Relaxed structures: La2Ir4RhGe3

In La2Ir4RhGe3, one Ir atom in 12 (site 1 of 3) was replaced by Fe, Ag or Pt. All runs used one cell of 30 atoms, in which the atoms and the lattice relaxed.

La2Ir4RhGe3 (C222), relaxed in r2SCAN:
{"group": "C222", "cell": {"a": 6.003, "b": 6.004, "c": 10.366}, "sites": [["Ge", "2b", 0, 0.5, 0], ["Ge", "4k", 0.25, 0.25, 0.3717], ["Ir", "2c", 0, 0.5, 0.5], ["Ir", "2d", 0, 0, 0.5], ["Ir", "4k", 0.25, 0.25, 0.1338], ["La", "4k", 0.25, 0.25, 0.7504], ["Rh", "2a", 0, 0, 0]]}

La2Ir4RhGe3 (started in C222), relaxed in PBEsol (doubtful: it relaxed to a cell whose proportions differ from the given one's by over 8%):
{"group": "P-4m2", "cell": {"a": 4.207, "c": 10.347}, "sites": [["Ge", "1b", 0.5, 0.5, 0], ["Ge", "2g", 0, 0.5, 0.371], ["Ir", "1c", 0.5, 0.5, 0.5], ["Ir", "1d", 0, 0, 0.5], ["Ir", "2g", 0, 0.5, 0.1345], ["La", "2g", 0, 0.5, 0.7503], ["Rh", "1a", 0, 0, 0]]}

Fe substituting for Ir (site 1 of 3) in La2Ir4RhGe3 (C222), 1 in 12, relaxed in r2SCAN:
{"group": "C222", "cell": {"a": 6.0, "b": 18.01, "c": 10.307}, "sites": [["Fe", "2d", 0, 0, 0.5], ["Ge", "2a", 0, 0, 0], ["Ge", "4g", 0, 0.3331, 0], ["Ge", "4k", 0.25, 0.25, 0.6261], ["Ge", "8l", 0.2397, 0.0798, 0.3751], ["Ir", "2c", 0, 0.5, 0.5], ["Ir", "4h", 0, 0.1663, 0.5], ["Ir", "4h", 0, 0.3352, 0.5], ["Ir", "4k", 0.25, 0.25, 0.8651], ["Ir", "8l", 0.2494, 0.0835, 0.1338], ["La", "4k", 0.25, 0.25, 0.2534], ["La", "8l", 0.2474, 0.4169, 0.7482], ["Rh", "2b", 0, 0.5, 0], ["Rh", "4g", 0, 0.167, 0]]}

Fe substituting for Ir (site 1 of 3) in La2Ir4RhGe3 (C222), 1 in 12, relaxed in PBEsol (doubtful: it relaxed to a cell whose proportions differ from the given one's by over 8%):
{"group": "C222", "cell": {"a": 5.943, "b": 17.837, "c": 10.296}, "sites": [["Fe", "2d", 0, 0, 0.5], ["Ge", "2a", 0, 0, 0], ["Ge", "4g", 0, 0.3332, 0], ["Ge", "4k", 0.25, 0.25, 0.627], ["Ge", "8l", 0.2394, 0.0797, 0.3744], ["Ir", "2c", 0, 0.5, 0.5], ["Ir", "4h", 0, 0.1663, 0.5], ["Ir", "4h", 0, 0.3352, 0.5], ["Ir", "4k", 0.25, 0.25, 0.8643], ["Ir", "8l", 0.2493, 0.0835, 0.1351], ["La", "4k", 0.25, 0.25, 0.2534], ["La", "8l", 0.2471, 0.4168, 0.7485], ["Rh", "2b", 0, 0.5, 0], ["Rh", "4g", 0, 0.1669, 0]]}

Ag substituting for Ir (site 1 of 3) in La2Ir4RhGe3 (C222), 1 in 12, relaxed in r2SCAN:
{"group": "C222", "cell": {"a": 6.032, "b": 18.022, "c": 10.416}, "sites": [["Ag", "2d", 0, 0, 0.5], ["Ge", "2a", 0, 0, 0], ["Ge", "4g", 0, 0.3332, 0], ["Ge", "4k", 0.25, 0.25, 0.6294], ["Ge", "8l", 0.2379, 0.4134, 0.3669], ["Ir", "2c", 0, 0.5, 0.5], ["Ir", "4h", 0, 0.1661, 0.5], ["Ir", "4h", 0, 0.3325, 0.5], ["Ir", "4k", 0.25, 0.25, 0.8673], ["Ir", "8l", 0.249, 0.4165, 0.1319], ["La", "4k", 0.25, 0.25, 0.2469], ["La", "8l", 0.2489, 0.0849, 0.754], ["Rh", "2b", 0, 0.5, 0], ["Rh", "4g", 0, 0.1669, 0]]}

Ag substituting for Ir (site 1 of 3) in La2Ir4RhGe3 (C222), 1 in 12, relaxed in PBEsol (doubtful: it relaxed to a cell whose proportions differ from the given one's by over 8%):
{"group": "C222", "cell": {"a": 5.971, "b": 17.831, "c": 10.413}, "sites": [["Ag", "2d", 0, 0, 0.5], ["Ge", "2a", 0, 0, 0], ["Ge", "4g", 0, 0.333, 0], ["Ge", "4k", 0.25, 0.25, 0.6299], ["Ge", "8l", 0.239, 0.4138, 0.3665], ["Ir", "2c", 0, 0.5, 0.5], ["Ir", "4h", 0, 0.1659, 0.5], ["Ir", "4h", 0, 0.3325, 0.5], ["Ir", "4k", 0.25, 0.25, 0.8659], ["Ir", "8l", 0.2492, 0.4165, 0.1328], ["La", "4k", 0.25, 0.25, 0.2473], ["La", "8l", 0.2492, 0.0848, 0.7542], ["Rh", "2b", 0, 0.5, 0], ["Rh", "4g", 0, 0.1671, 0]]}

Pt substituting for Ir (site 1 of 3) in La2Ir4RhGe3 (C222), 1 in 12, relaxed in r2SCAN:
{"group": "C222", "cell": {"a": 5.991, "b": 17.975, "c": 10.434}, "sites": [["Ge", "2a", 0, 0, 0], ["Ge", "4g", 0, 0.3334, 0], ["Ge", "4k", 0.25, 0.25, 0.6294], ["Ge", "8l", 0.2446, 0.4148, 0.369], ["Ir", "2c", 0, 0.5, 0.5], ["Ir", "4h", 0, 0.1662, 0.5], ["Ir", "4h", 0, 0.3327, 0.5], ["Ir", "4k", 0.25, 0.25, 0.8665], ["Ir", "8l", 0.2495, 0.4167, 0.1338], ["La", "4k", 0.25, 0.25, 0.2475], ["La", "8l", 0.2492, 0.0838, 0.752], ["Pt", "2d", 0, 0, 0.5], ["Rh", "2b", 0, 0.5, 0], ["Rh", "4g", 0, 0.1666, 0]]}

Pt substituting for Ir (site 1 of 3) in La2Ir4RhGe3 (C222), 1 in 12, relaxed in PBEsol (doubtful: it relaxed to a cell whose proportions differ from the given one's by over 8%):
{"group": "C222", "cell": {"a": 5.935, "b": 17.806, "c": 10.421}, "sites": [["Ge", "2a", 0, 0, 0], ["Ge", "4g", 0, 0.3334, 0], ["Ge", "4k", 0.25, 0.25, 0.63], ["Ge", "8l", 0.2451, 0.415, 0.3686], ["Ir", "2c", 0, 0.5, 0.5], ["Ir", "4h", 0, 0.1662, 0.5], ["Ir", "4h", 0, 0.3327, 0.5], ["Ir", "4k", 0.25, 0.25, 0.8653], ["Ir", "8l", 0.2496, 0.4167, 0.1347], ["La", "4k", 0.25, 0.25, 0.2478], ["La", "8l", 0.2494, 0.0838, 0.7519], ["Pt", "2d", 0, 0, 0.5], ["Rh", "2b", 0, 0.5, 0], ["Rh", "4g", 0, 0.1666, 0]]}
